Orthorhombic AgSi2P3 from first principles

AgSi2P3 was derived from CuSi2P3 (Imm2) by replacing Cu by Ag.

Structure relaxed by r2SCAN in our DFT code. Also run on that structure: the hybrid HSE06 (our DFT code). Relaxed separately: PBEsol (VASP).

Computing times, on virtual CPUs of a shared AMD EPYC server
Method | k-points | One run
r2SCAN (our DFT code) | 7×7×7 | 71 s on 1 CPU
PBEsol (VASP) | 7×7×7 | not given
MS-PBEl (VASP) | 7×7×7 | not given
SCAN (GPAW) | 7×7×7 | not given
HSE06 (our DFT code) | 4×4×4 | 42 s on 1 CPU
r2SCANh+SOC (our DFT code) | 4×4×4 | 3.2 min on 2 CPUs
One run is the wall time to compute the 6-atom cell from scratch, at fixed geometry with those k-points, plus any analysis of its bands, orbitals and charges, which differs between methods.

The formation energy's elemental references include orthorhombic P. For the thermal conductivity, force constants were fitted to randomly displaced supercells, with k-meshes of their own, for the phonons' Boltzmann equation with three-phonon, four-phonon and isotope scattering. The crystal is perfect, ordered and at its 0 K volume, and conduction and scattering by electrons are left out. With PBEsol, half of about 90 measured crystals came within a fifth and nine in ten within a factor of 1.7, not counting the softest and most anharmonic, for which no value is given. Where a gap was too narrow for Born charges, long-range dipole forces are left out, which in tests changed a value by up to about 10%.

data_AgSi2P3
_symmetry_space_group_name_H-M 'Imm2'
_symmetry_Int_Tables_number 44
_cell_length_a 3.695
_cell_length_b 11.322
_cell_length_c 5.56
_cell_angle_alpha 90
_cell_angle_beta 90
_cell_angle_gamma 90
loop_
_atom_site_label
_atom_site_fract_x
_atom_site_fract_y
_atom_site_fract_z
Si1 0 0.335 0.0087
P1 0 0.5 0.2148
P2 0 0.1789 0.2657
Ag1 0 0 0.015

At 0 K, r2SCAN finds no imaginary vibration at the zone centre.

Property | Method and value
Band gap (eV) | r2SCAN gives 0.00, HSE06 gives 0.38, PBEsol gives 0.00
Formation energy (eV/atom) | r2SCAN gives −0.157, PBEsol gives −0.129
Volume per atom (Å³) | r2SCAN gives 19.38, PBEsol gives 19.10
Mean lattice thermal conductivity at 300 K (W/(m K)) | PBEsol gives 12.4

It has no band gap in r2SCAN.